Relaxed structures: TaCo3

Biaxial strain was applied to TaCo3 in the (001) plane. Positive strain is tensile. The atoms and the rest of the lattice relaxed, so that the only stress is the imposed one.

TaCo3 (Pm-3m), relaxed in vdW-DF-cx (VASP):
{"group": "Pm-3m", "cell": {"a": 3.594}, "sites": [["Co", "3c", 0, 0.5, 0.5], ["Ta", "1a", 0, 0, 0]]}

TaCo3 (Pm-3m), relaxed in vdW-DF3-opt1 (Quantum ESPRESSO):
{"group": "Pm-3m", "cell": {"a": 3.591}, "sites": [["Co", "3c", 0, 0.5, 0.5], ["Ta", "1a", 0, 0, 0]]}

TaCo3 (Pm-3m), relaxed in SCAN (VASP):
{"group": "Pm-3m", "cell": {"a": 3.582}, "sites": [["Co", "3c", 0, 0.5, 0.5], ["Ta", "1a", 0, 0, 0]]}

TaCo3 (Pm-3m), -0.75% biaxial strain in the (001) plane, relaxed in r2SCAN (our DFT code):
{"group": "P4/mmm", "cell": {"a": 3.573, "c": 3.625}, "sites": [["Co", "1c", 0.5, 0.5, 0], ["Co", "2e", 0, 0.5, 0.5], ["Ta", "1a", 0, 0, 0]]}

TaCo3 (Pm-3m), -0.75% biaxial strain in the (001) plane, relaxed in PBEsol (our DFT code):
{"group": "P4/mmm", "cell": {"a": 3.562, "c": 3.616}, "sites": [["Co", "1c", 0.5, 0.5, 0], ["Co", "2e", 0, 0.5, 0.5], ["Ta", "1a", 0, 0, 0]]}

TaCo3 (Pm-3m), -0.75% biaxial strain in the (001) plane, relaxed in SCAN (VASP):
{"group": "P4/mmm", "cell": {"a": 3.555, "c": 3.606}, "sites": [["Co", "1c", 0.5, 0.5, 0], ["Co", "2e", 0, 0.5, 0.5], ["Ta", "1a", 0, 0, 0]]}

TaCo3 (Pm-3m), -0.75% biaxial strain in the (001) plane, relaxed in HSE06 (our DFT code):
{"group": "P4/mmm", "cell": {"a": 3.559, "c": 3.61}, "sites": [["Co", "1c", 0.5, 0.5, 0], ["Co", "2e", 0, 0.5, 0.5], ["Ta", "1a", 0, 0, 0]]}

TaCo3 (Pm-3m), -0.75% biaxial strain in the (001) plane, relaxed in rev-vdW-DF2 (CP2K):
{"group": "P4/mmm", "cell": {"a": 3.583, "c": 3.637}, "sites": [["Co", "1c", 0.5, 0.5, 0], ["Co", "2e", 0, 0.5, 0.5], ["Ta", "1a", 0, 0, 0]]}

TaCo3 (Pm-3m), +0.75% biaxial strain in the (001) plane, relaxed in r2SCAN (our DFT code):
{"group": "P4/mmm", "cell": {"a": 3.627, "c": 3.576}, "sites": [["Co", "1c", 0.5, 0.5, 0], ["Co", "2e", 0, 0.5, 0.5], ["Ta", "1a", 0, 0, 0]]}

TaCo3 (Pm-3m), +0.75% biaxial strain in the (001) plane, relaxed in PBEsol (our DFT code):
{"group": "P4/mmm", "cell": {"a": 3.616, "c": 3.563}, "sites": [["Co", "1c", 0.5, 0.5, 0], ["Co", "2e", 0, 0.5, 0.5], ["Ta", "1a", 0, 0, 0]]}

TaCo3 (Pm-3m), +0.75% biaxial strain in the (001) plane, relaxed in SCAN (VASP):
{"group": "P4/mmm", "cell": {"a": 3.609, "c": 3.558}, "sites": [["Co", "1c", 0.5, 0.5, 0], ["Co", "2e", 0, 0.5, 0.5], ["Ta", "1a", 0, 0, 0]]}

TaCo3 (Pm-3m), +0.75% biaxial strain in the (001) plane, relaxed in HSE06 (our DFT code):
{"group": "P4/mmm", "cell": {"a": 3.613, "c": 3.563}, "sites": [["Co", "1c", 0.5, 0.5, 0], ["Co", "2e", 0, 0.5, 0.5], ["Ta", "1a", 0, 0, 0]]}

TaCo3 (Pm-3m), +0.75% biaxial strain in the (001) plane, relaxed in rev-vdW-DF2 (CP2K):
{"group": "P4/mmm", "cell": {"a": 3.638, "c": 3.584}, "sites": [["Co", "1c", 0.5, 0.5, 0], ["Co", "2e", 0, 0.5, 0.5], ["Ta", "1a", 0, 0, 0]]}

TaCo3 (Pm-3m), +1.5% biaxial strain in the (001) plane, relaxed in r2SCAN (our DFT code):
{"group": "P4/mmm", "cell": {"a": 3.654, "c": 3.551}, "sites": [["Co", "1c", 0.5, 0.5, 0], ["Co", "2e", 0, 0.5, 0.5], ["Ta", "1a", 0, 0, 0]]}

TaCo3 (Pm-3m), +1.5% biaxial strain in the (001) plane, relaxed in PBEsol (our DFT code):
{"group": "P4/mmm", "cell": {"a": 3.643, "c": 3.537}, "sites": [["Co", "1c", 0.5, 0.5, 0], ["Co", "2e", 0, 0.5, 0.5], ["Ta", "1a", 0, 0, 0]]}

TaCo3 (Pm-3m), +1.5% biaxial strain in the (001) plane, relaxed in vdW-DF-cx (VASP):
{"group": "P4/mmm", "cell": {"a": 3.648, "c": 3.542}, "sites": [["Co", "1c", 0.5, 0.5, 0], ["Co", "2e", 0, 0.5, 0.5], ["Ta", "1a", 0, 0, 0]]}

TaCo3 (Pm-3m), +1.5% biaxial strain in the (001) plane, relaxed in vdW-DF3-opt1 (Quantum ESPRESSO):
{"group": "P4/mmm", "cell": {"a": 3.645, "c": 3.539}, "sites": [["Co", "1c", 0.5, 0.5, 0], ["Co", "2e", 0, 0.5, 0.5], ["Ta", "1a", 0, 0, 0]]}

TaCo3 (Pm-3m), +1.5% biaxial strain in the (001) plane, relaxed in SCAN (VASP):
{"group": "P4/mmm", "cell": {"a": 3.636, "c": 3.532}, "sites": [["Co", "1c", 0.5, 0.5, 0], ["Co", "2e", 0, 0.5, 0.5], ["Ta", "1a", 0, 0, 0]]}

TaCo3 (Pm-3m), +1.5% biaxial strain in the (001) plane, relaxed in rev-vdW-DF2 (CP2K):
{"group": "P4/mmm", "cell": {"a": 3.665, "c": 3.558}, "sites": [["Co", "1c", 0.5, 0.5, 0], ["Co", "2e", 0, 0.5, 0.5], ["Ta", "1a", 0, 0, 0]]}

TaCo3 (Pm-3m), +1.5% biaxial strain in the (001) plane, other dimensions held, relaxed in r2SCAN (our DFT code):
{"group": "P4/mmm", "cell": {"a": 3.654, "c": 3.6}, "sites": [["Co", "1c", 0.5, 0.5, 0], ["Co", "2e", 0, 0.5, 0.5], ["Ta", "1a", 0, 0, 0]]}

TaCo3 (Pm-3m), +1.5% biaxial strain in the (001) plane, other dimensions held, relaxed in PBEsol (our DFT code):
{"group": "P4/mmm", "cell": {"a": 3.643, "c": 3.589}, "sites": [["Co", "1c", 0.5, 0.5, 0], ["Co", "2e", 0, 0.5, 0.5], ["Ta", "1a", 0, 0, 0]]}

TaCo3 (Pm-3m), +1.5% biaxial strain in the (001) plane, other dimensions held, relaxed in SCAN (VASP):
{"group": "P4/mmm", "cell": {"a": 3.636, "c": 3.582}, "sites": [["Co", "1c", 0.5, 0.5, 0], ["Co", "2e", 0, 0.5, 0.5], ["Ta", "1a", 0, 0, 0]]}

TaCo3 (Pm-3m), +1.5% biaxial strain in the (001) plane, other dimensions held, relaxed in HSE06 (our DFT code):
{"group": "P4/mmm", "cell": {"a": 3.64, "c": 3.586}, "sites": [["Co", "1c", 0.5, 0.5, 0], ["Co", "2e", 0, 0.5, 0.5], ["Ta", "1a", 0, 0, 0]]}

TaCo3 (Pm-3m), +1.5% biaxial strain in the (001) plane, other dimensions held, relaxed in rev-vdW-DF2 (CP2K):
{"group": "P4/mmm", "cell": {"a": 3.665, "c": 3.61}, "sites": [["Co", "1c", 0.5, 0.5, 0], ["Co", "2e", 0, 0.5, 0.5], ["Ta", "1a", 0, 0, 0]]}
